Crystal record: ScBiOS2 (Ima2)

This crystal was derived from Bi2OS2 (Ibam) by replacing 50% of the Bi by Y in an ordered pattern, then replacing Y by Sc.

How was it computed?
We optimised the atoms and lattice with plane-wave PBEsol in our DFT code, keeping the symmetry. We then ran the hybrid HSE06 (our DFT code) on the result. For comparison we relaxed it with the machine-learned potential SevenNet-0.

Computing times, on virtual CPUs of a shared AMD EPYC server
Method | k-points | One run
PBEsol (our DFT code) | 6×6×6 | 54 s on 1 CPU
r2SCAN (our DFT code) | 6×6×6 | 52 s on 1 CPU
DSH (our DFT code) | 3×3×3 | 72 s on 1 CPU
HSE06 (our DFT code) | 3×3×3 | 79 s on 1 CPU
SevenNet-0 | n/a | under 1 s on 1 CPU
One run is the wall time to compute the 10-atom cell from scratch, at fixed geometry with those k-points, plus any analysis of its bands, orbitals and charges, which differs between methods. One run of DSH (our DFT code) leaves out the run for its permittivity. Semilocal runs correct the energies, forces and stresses of HSE06 (our DFT code) for a coarse k-mesh, and a single run's time leaves them out.

A machine-learned potential finds that this structure, once disturbed, distorts and gains at least 19 meV per atom. Spin-orbit coupling is left out of the properties listed below, though the crystal holds Bi. The formation energy's elemental references include the S8 molecule. The HSE06 k-mesh is coarse, which can put its gap about 0.05 eV off.

Where are the atoms?
data_ScBiOS2
_symmetry_space_group_name_H-M 'Ima2'
_symmetry_Int_Tables_number 46
_cell_length_a 5.492
_cell_length_b 6.467
_cell_length_c 10.415
_cell_angle_alpha 90
_cell_angle_beta 90
_cell_angle_gamma 90
loop_
_atom_site_label
_atom_site_fract_x
_atom_site_fract_y
_atom_site_fract_z
O1 0 0 0.2207
S1 0.25 0.665 0.4057
S2 0.25 0.385 0.1213
Sc1 0.75 0.2102 0.1528
Bi1 0.25 0.2266 0.3495

What is known of its stability?
At 0 K, PBEsol finds it unstable, with imaginary vibration at the zone centre (down to 64i cm⁻¹).

What does the calculation predict?
Method | Band gap (eV) | Formation energy (eV/atom) | Volume per atom (Å³) | Harmonic-mean hole mass (m_e)
PBEsol | 1.03 | −1.551 | 18.50 | 1.47
HSE06 | 1.84 | n/a | n/a | 1.70
SevenNet-0 | n/a | −1.493 | 19.21 | n/a

In PBEsol the gap is indirect; the valence edge is mainly S p; the conduction edge is mainly Bi p. Local-orbital BLYP in the program SIESTA disagrees on the volume per atom, giving 21.10 Å³.